Relaxed structures: RuCoNi2Si8

In RuCoNi2Si8, every Co atom was replaced by Pd or Ir. Each began in the structure of RuCoNi2Si8, and the atoms and the lattice relaxed within its symmetry.

RuCoNi2Si8 (P4/mmm), relaxed in r2SCAN (our DFT code):
{"group": "P4/mmm", "cell": {"a": 5.452, "c": 5.366}, "sites": [["Co", "1b", 0, 0, 0.5], ["Ni", "2f", 0, 0.5, 0], ["Ru", "1d", 0.5, 0.5, 0.5], ["Si", "8r", 0.2426, 0.2426, 0.2475]]}

RuCoNi2Si8 (P4/mmm), relaxed in PBEsol (our DFT code):
{"group": "P4/mmm", "cell": {"a": 5.455, "c": 5.357}, "sites": [["Co", "1b", 0, 0, 0.5], ["Ni", "2f", 0, 0.5, 0], ["Ru", "1d", 0.5, 0.5, 0.5], ["Si", "8r", 0.2426, 0.2426, 0.2478]]}

RuCoNi2Si8 (P4/mmm), relaxed in LDA (GPAW):
{"group": "P4/mmm", "cell": {"a": 5.425, "c": 5.332}, "sites": [["Co", "1b", 0, 0, 0.5], ["Ni", "2f", 0, 0.5, 0], ["Ru", "1d", 0.5, 0.5, 0.5], ["Si", "8r", 0.2425, 0.2425, 0.2474]]}

RuCoNi2Si8 (P4/mmm), relaxed in mBEEF (VASP):
{"group": "P4/mmm", "cell": {"a": 5.427, "c": 5.332}, "sites": [["Co", "1b", 0, 0, 0.5], ["Ni", "2f", 0, 0.5, 0], ["Ru", "1d", 0.5, 0.5, 0.5], ["Si", "8r", 0.2422, 0.2422, 0.2461]]}

RuCoNi2Si8 (P4/mmm), relaxed in r2SCAN+SOC (our DFT code):
{"group": "P4/mmm", "cell": {"a": 5.452, "c": 5.365}, "sites": [["Co", "1b", 0, 0, 0.5], ["Ni", "2f", 0, 0.5, 0], ["Ru", "1d", 0.5, 0.5, 0.5], ["Si", "8r", 0.2425, 0.2425, 0.2477]]}

RuCoNi2Si8 (P4/mmm), relaxed in HSE06 (our DFT code):
{"group": "P4/mmm", "cell": {"a": 5.45, "c": 5.328}, "sites": [["Co", "1b", 0, 0, 0.5], ["Ni", "2f", 0, 0.5, 0], ["Ru", "1d", 0.5, 0.5, 0.5], ["Si", "8r", 0.2422, 0.2422, 0.2478]]}

RuCoNi2Si8 (P4/mmm), relaxed in BLYP (SIESTA):
{"group": "P4/mmm", "cell": {"a": 5.642, "c": 5.531}, "sites": [["Co", "1b", 0, 0, 0.5], ["Ni", "2f", 0, 0.5, 0], ["Ru", "1d", 0.5, 0.5, 0.5], ["Si", "8r", 0.2419, 0.2419, 0.2488]]}

RuPdNi2Si8 (P4/mmm), relaxed in r2SCAN (our DFT code):
{"group": "P4/mmm", "cell": {"a": 5.496, "c": 5.608}, "sites": [["Ni", "2f", 0, 0.5, 0], ["Pd", "1b", 0, 0, 0.5], ["Ru", "1d", 0.5, 0.5, 0.5], ["Si", "8r", 0.2535, 0.2535, 0.2357]]}

RuPdNi2Si8 (P4/mmm), relaxed in PBEsol (our DFT code):
{"group": "P4/mmm", "cell": {"a": 5.499, "c": 5.588}, "sites": [["Ni", "2f", 0, 0.5, 0], ["Pd", "1b", 0, 0, 0.5], ["Ru", "1d", 0.5, 0.5, 0.5], ["Si", "8r", 0.2533, 0.2533, 0.2362]]}

RuPdNi2Si8 (P4/mmm), relaxed in mBEEF (VASP):
{"group": "P4/mmm", "cell": {"a": 5.525, "c": 5.47}, "sites": [["Ni", "2f", 0, 0.5, 0], ["Pd", "1b", 0, 0, 0.5], ["Ru", "1d", 0.5, 0.5, 0.5], ["Si", "8r", 0.2531, 0.2531, 0.2358]]}

RuPdNi2Si8 (P4/mmm), relaxed in HSE06 (our DFT code):
{"group": "P4/mmm", "cell": {"a": 5.516, "c": 5.533}, "sites": [["Ni", "2f", 0, 0.5, 0], ["Pd", "1b", 0, 0, 0.5], ["Ru", "1d", 0.5, 0.5, 0.5], ["Si", "8r", 0.2536, 0.2536, 0.2364]]}

RuIrNi2Si8 (P4/mmm), relaxed in r2SCAN (our DFT code):
{"group": "P4/mmm", "cell": {"a": 5.497, "c": 5.559}, "sites": [["Ir", "1b", 0, 0, 0.5], ["Ni", "2f", 0, 0.5, 0], ["Ru", "1d", 0.5, 0.5, 0.5], ["Si", "8r", 0.2522, 0.2522, 0.2369]]}

RuIrNi2Si8 (P4/mmm), relaxed in PBEsol (our DFT code):
{"group": "P4/mmm", "cell": {"a": 5.491, "c": 5.568}, "sites": [["Ir", "1b", 0, 0, 0.5], ["Ni", "2f", 0, 0.5, 0], ["Ru", "1d", 0.5, 0.5, 0.5], ["Si", "8r", 0.2522, 0.2522, 0.2371]]}

RuIrNi2Si8 (P4/mmm), relaxed in LDA (GPAW):
{"group": "P4/mmm", "cell": {"a": 5.463, "c": 5.541}, "sites": [["Ir", "1b", 0, 0, 0.5], ["Ni", "2f", 0, 0.5, 0], ["Ru", "1d", 0.5, 0.5, 0.5], ["Si", "8r", 0.2522, 0.2522, 0.2366]]}

RuIrNi2Si8 (P4/mmm), relaxed in mBEEF (VASP):
{"group": "P4/mmm", "cell": {"a": 5.539, "c": 5.4}, "sites": [["Ir", "1b", 0, 0, 0.5], ["Ni", "2f", 0, 0.5, 0], ["Ru", "1d", 0.5, 0.5, 0.5], ["Si", "8r", 0.252, 0.252, 0.2367]]}

RuIrNi2Si8 (P4/mmm), relaxed in r2SCAN+SOC (our DFT code):
{"group": "P4/mmm", "cell": {"a": 5.501, "c": 5.551}, "sites": [["Ir", "1b", 0, 0, 0.5], ["Ni", "2f", 0, 0.5, 0], ["Ru", "1d", 0.5, 0.5, 0.5], ["Si", "8r", 0.2521, 0.2521, 0.237]]}

RuIrNi2Si8 (P4/mmm), relaxed in HSE06 (our DFT code):
{"group": "P4/mmm", "cell": {"a": 5.52, "c": 5.476}, "sites": [["Ir", "1b", 0, 0, 0.5], ["Ni", "2f", 0, 0.5, 0], ["Ru", "1d", 0.5, 0.5, 0.5], ["Si", "8r", 0.2522, 0.2522, 0.2375]]}

RuIrNi2Si8 (P4/mmm), relaxed in BLYP (SIESTA):
{"group": "P4/mmm", "cell": {"a": 5.693, "c": 5.698}, "sites": [["Ir", "1b", 0, 0, 0.5], ["Ni", "2f", 0, 0.5, 0], ["Ru", "1d", 0.5, 0.5, 0.5], ["Si", "8r", 0.2518, 0.2518, 0.2375]]}
